Relaxed structures: MoSeTe

Biaxial strain was applied to MoSeTe in the (0001) plane. Positive strain is tensile. The atoms and the rest of the lattice relaxed, so that the only stress is the imposed one.

MoSeTe (P-6m2), +0.5% biaxial strain in the (0001) plane, relaxed in PBE+D3(BJ) (GPAW):
{"group": "P-6m2", "cell": {"a": 3.395, "c": 13.15}, "sites": [["Mo", "1b", 0, 0, 0.5], ["Mo", "1e", "2/3", "1/3", 0], ["Se", "2g", 0, 0, 0.1243], ["Te", "2i", "2/3", "1/3", 0.3592]]}

MoSeTe (P-6m2), +1.5% biaxial strain in the (0001) plane, relaxed in PBE+D3(BJ) (GPAW):
{"group": "P-6m2", "cell": {"a": 3.429, "c": 13.094}, "sites": [["Mo", "1b", 0, 0, 0.5], ["Mo", "1e", "2/3", "1/3", 0], ["Se", "2g", 0, 0, 0.124], ["Te", "2i", "2/3", "1/3", 0.3597]]}

MoSeTe (P-6m2), +1.5% biaxial strain in the (0001) plane, other dimensions held, relaxed in PBE+D3(BJ) (GPAW):
{"group": "P-6m2", "cell": {"a": 3.429, "c": 13.179}, "sites": [["Mo", "1b", 0, 0, 0.5], ["Mo", "1e", "2/3", "1/3", 0], ["Se", "2g", 0, 0, 0.1233], ["Te", "2i", "2/3", "1/3", 0.3605]]}
